Relaxed structures: SnSe2

The amount of Br in a sheet of SnSe2 was varied, by putting it in place of one Se atom in cells of 36, 21 and 12 atoms. In each cell the atoms and the in-plane lattice relaxed.

A sheet of SnSe2, relaxed in PBE (VASP):
3
Lattice="3.8696 0 0 -1.9348 3.3512 0 0 0 16.1974" pbc="T T F"
Se 0 0 6.504
Sn 1.935 1.117 8.1
Se 0 2.234 9.696

Br substituting for Se in a sheet of SnSe2, 4.17% Br, relaxed in PBE (VASP):
36
Lattice="0 13.4405 0 -11.6398 -6.7203 0 0 0 16.1974" pbc="T T F"
Se -7.778 0.002 6.501
Se -3.931 -0.03 6.456
Se -5.813 3.343 6.501
Se -9.689 3.375 6.501
Se -7.708 6.691 6.456
Se -3.862 6.722 6.501
Se 0 6.78 6.456
Se -5.827 10.063 6.501
Se -1.951 10.095 6.501
Se -9.749 -3.388 6.556
Se 0 0.056 6.556
Se -1.891 3.332 6.556
Sn -2.06 1.051 8.037
Sn 0 4.618 8.037
Sn -9.58 7.771 8.037
Sn -7.755 -2.237 8.113
Sn -9.694 1.144 8.097
Sn -5.844 1.113 8.097
Sn -7.742 4.463 8.097
Sn -3.884 4.483 8.113
Sn -5.796 7.834 8.097
Sn -1.946 7.864 8.097
Sn -3.898 11.183 8.097
Sn 0 11.195 8.113
Se -9.727 -1.113 9.694
Se -5.815 -1.117 9.703
Se -1.96 -1.1 9.694
Se -7.76 2.24 9.708
Se -3.872 2.213 9.694
Se -9.68 5.62 9.694
Se -5.825 5.603 9.703
Se -1.912 5.607 9.694
Se -7.767 8.933 9.694
Se -3.88 8.96 9.708
Se 0 8.954 9.703
Br 0 2.24 9.836

Br substituting for Se in a sheet of SnSe2, 7.14% Br, spin-polarized, relaxed in PBE (VASP):
21
Lattice="9.7196 -3.367 0 -1.9439 10.1009 0 0 0 16.1974" pbc="T T F"
Se 3.945 -0.011 6.452
Se 5.832 3.367 6.511
Se 3.85 6.69 6.452
Se -0.019 6.789 6.452
Se 7.822 -0.025 6.553
Se -0.001 0.053 6.553
Se 1.899 3.339 6.553
Sn 7.661 -2.312 8.041
Sn 2.06 1.057 8.041
Sn -0.001 4.622 8.041
Sn 5.853 1.13 8.113
Sn 3.884 4.467 8.113
Sn 7.758 4.504 8.113
Sn 1.944 7.856 8.074
Se 5.824 -1.142 9.689
Se 3.887 2.228 9.711
Se 7.791 2.252 9.711
Se 1.931 5.628 9.689
Se 5.818 5.621 9.711
Se 0.021 8.982 9.689
Br 0 2.245 9.841

Br substituting for Se in a sheet of SnSe2, 12.5% Br, relaxed in PBE (VASP):
12
Lattice="7.8111 0 0 -3.9056 6.7646 0 0 0 16.1974" pbc="T T F"
Se 3.906 0 6.386
Se 0 0.012 6.542
Se -1.943 3.376 6.542
Se 1.943 3.376 6.542
Sn 2.035 1.08 8.036
Sn 5.776 1.08 8.036
Sn 0 4.605 8.036
Sn 3.906 4.51 8.136
Se 3.906 2.243 9.698
Se -1.942 5.643 9.698
Se 1.942 5.643 9.698
Br 0 2.255 9.847
